Relaxed structures: LiHS

In LiHS, every S atom was replaced by O or Te. Each began in the structure of LiHS, and the atoms and the lattice relaxed within its symmetry.

LiHS (Pmc21), relaxed in PBE (VASP):
{"group": "Pmc2_1", "cell": {"a": 6.165, "b": 3.94, "c": 7.878}, "sites": [["H", "2a", 0, 0.0003, 0.9332], ["H", "2b", 0.5, 0.1267, 0.0013], ["Li", "4c", 0.25, 0.4976, 0.7484], ["S", "2a", 0, 0.0027, 0.2617], ["S", "2b", 0.5, 0.4697, 0.9996]]}

LiHS (Pmc21), relaxed in PBE+D3(BJ) (GPAW):
{"group": "Pmc2_1", "cell": {"a": 6.06, "b": 3.845, "c": 7.683}, "sites": [["H", "2a", 0, 0.0015, 0.4389], ["H", "2b", 0.5, 0.1074, 0.0018], ["Li", "4c", 0.2501, 0.4939, 0.7461], ["S", "2a", 0, 0.0066, 0.2625], ["S", "2b", 0.5, 0.4598, 0.9973]]}

LiHO (Pmc21), relaxed in PBE (VASP):
{"group": "Pmc2_1", "cell": {"a": 5.146, "b": 3.05, "c": 6.064}, "sites": [["H", "2a", 0, 0.0024, 0.9343], ["H", "2b", 0.5, 0.1087, 0.9965], ["Li", "4c", 0.2502, 0.497, 0.7456], ["O", "2a", 0, 0.0056, 0.2726], ["O", "2b", 0.5, 0.4301, 0.998]]}

LiHO (Pmc21), relaxed in PBE+D3(BJ) (GPAW):
{"group": "Pmc2_1", "cell": {"a": 5.138, "b": 3.016, "c": 5.989}, "sites": [["H", "2a", 0, 0.0025, 0.9368], ["H", "2b", 0.5, 0.0979, 0.9956], ["Li", "4c", 0.2502, 0.4958, 0.7449], ["O", "2a", 0, 0.0069, 0.2733], ["O", "2b", 0.5, 0.4224, 0.9971]]}

LiHTe (Pmc21), relaxed in PBE+D3(BJ) (GPAW):
{"group": "Pmc2_1", "cell": {"a": 6.698, "b": 4.403, "c": 8.754}, "sites": [["H", "2a", 0, 0.049, 0.4499], ["H", "2b", 0.5, 0.0761, 0.025], ["Li", "4c", 0.25, 0.4467, 0.7356], ["Te", "2a", 0, 0.0526, 0.258], ["Te", "2b", 0.5, 0.4509, 0.9884]]}
